Relaxed structures: WSiC2

In WSiC2, every W atom was replaced by Nb or Ta. Each began in the structure of WSiC2, and the atoms and the lattice relaxed within its symmetry.

NbSiC2 (P3m1), relaxed in LDA (Quantum ESPRESSO):
{"group": "P3m1", "cell": {"a": 3.174, "c": 5.471}, "sites": [["C", "1a", 0, 0, 0.3458], ["C", "1c", "2/3", "1/3", 0.9014], ["Nb", "1c", "2/3", "1/3", 0.5069], ["Si", "1a", 0, 0, 0.9959]]}
